Monoclinic Mg8Pt4Pd2LiZn from first principles

This crystal was modelled from Mg4Pt2PdAg (R-3m) by replacing Ag by In, then replacing 50% of the In by Zn in an ordered pattern, then replacing In by Li.

Method
The geometry is from r2SCAN (500 eV cutoff) under symmetry constraints. Values from the hybrid HSE06, PBEsol and the machine-learned potential PET-MAD-S 1.6 follow a separate relaxation.

Computing times, on virtual CPUs of a shared AMD EPYC server
Method | k-points | One run
r2SCAN | 7×5×5 | 2.7 min on 1 CPU
PBEsol | 7×5×5 | 80 s on 1 CPU
HSE12s | 7×5×5 | 1.7 min on 12 CPUs
HSE06 | 7×5×5 | 1.8 min on 12 CPUs
PET-MAD-S 1.6 | n/a | under 1 s on 1 CPU
One run is the wall time to compute the 16-atom cell from scratch, at fixed geometry with those k-points, plus any analysis of its bands, orbitals and charges, which differs between methods.

HSE06 tends to make a metal's bands too wide and its moments too large, so a GGA is often nearer to measurement. The density of states is a broadened average over interpolated bands, and can be 20% or more from the value at the Fermi level itself.

Properties
Method | Formation energy (eV/atom) | Volume per atom (Å³) | Bulk modulus (GPa) | Density of states within 0.4 eV of E_F (states/eV per atom)
r2SCAN | −0.720 | 15.85 | n/a | 0.31
HSE06 | −0.783 | 16.00 | n/a | 0.29
PBEsol | −0.658 | 15.72 | n/a | 0.33
PET-MAD-S 1.6 | −0.732 | 15.82 | 86 | n/a

It has no band gap in r2SCAN. It has none in HSE12s or HSE06 either.

Stability
At 0 K, PET-MAD-S 1.6 finds no imaginary vibration in a supercell of 32 atoms.

Structure
The crystal is monoclinic (P2/m). Its primitive cell in fractional coordinates:
a, b, c = 4.464, 7.744, 7.779 Å; α, β, γ = 109.4°, 90°, 90°
Mg 0 0.8759 0.6298
Mg 0.5 0.3781 0.6304
Mg 0 0.1241 0.3702
Mg 0.5 0.6219 0.3696
Mg 0.5 0.128 0.8813
Mg 0 0.6262 0.881
Mg 0.5 0.872 0.1187
Mg 0 0.3738 0.119
Pd 0 0 0
Pd 0.5 0.5 0
Zn 0.5 0 0.5
Li 0 0.5 0.5
Pt 0 0.7533 0.256
Pt 0.5 0.2496 0.2552
Pt 0 0.2467 0.744
Pt 0.5 0.7504 0.7448